Computed properties of TiTa3Nb2C3 (Cm)

The starting structure is that of Nb2C (P-3m1), with 1/2 of the Nb replaced by Ta and 1/6 of the Nb replaced by Ti in one ordered arrangement.

Method
The geometry is from r2SCAN (VASP, 520 eV cutoff) under symmetry constraints. Values from PBEsol (VASP) and the machine-learned potential PET-OMat-S follow a separate relaxation.

Computing times, on virtual CPUs of a shared Intel Xeon server
Method | k-points | One run
r2SCAN (VASP) | 10×10×4 | not given
r2SCAN (GPAW) | 10×10×4 | 7.2 min on 8 CPUs
PBEsol (VASP) | 10×10×4 | not given
SCAN (VASP) | 10×10×4 | not given
PET-OMat-S | n/a | under 1 s on 1 CPU
One run is the wall time to compute the 9-atom cell from scratch, at fixed geometry with those k-points, plus any analysis of its bands, orbitals and charges, which differs between methods.

The formation energy's elemental references include diamond-cubic C. The density of states is a broadened average over interpolated bands, and can be 20% or more from the value at the Fermi level itself.

Structure
The crystal is monoclinic (Cm). Its primitive cell in extended XYZ format, in Å:
9
Lattice="-4.9096 -3.0323 -0.0736 -5.7705 -0.0301 -0.0736 1.9229 0.5514 -7.1236" pbc="T T T"
C 1.918 0.55 -7.122
C -2.298 -0.659 -4.779
C -6.488 -1.86 -2.473
Ti -6.763 -1.939 -0.341
Nb -1.94 -0.556 -6.949
Nb 0.323 0.093 -2.145
Ta -9.104 -2.61 -5.143
Ta -6.17 -1.769 -4.63
Ta -2.583 -0.741 -2.626

Properties
Property | Method and value
Formation energy (eV/atom) | r2SCAN gives −0.700, PBEsol gives −0.629, PET-OMat-S gives −0.602
Volume per atom (Å³) | r2SCAN gives 13.78, PBEsol gives 13.50, PET-OMat-S gives 13.93
Bulk modulus (GPa) | PET-OMat-S gives 212
Density of states at E_F (states/eV per atom) | r2SCAN gives 0.35, PBEsol gives 0.33

It has no band gap in r2SCAN, and the states at the Fermi level are mainly Ta d and Nb d.

Stability
At 0 K, PET-OMat-S finds no imaginary vibration in a supercell of 72 atoms.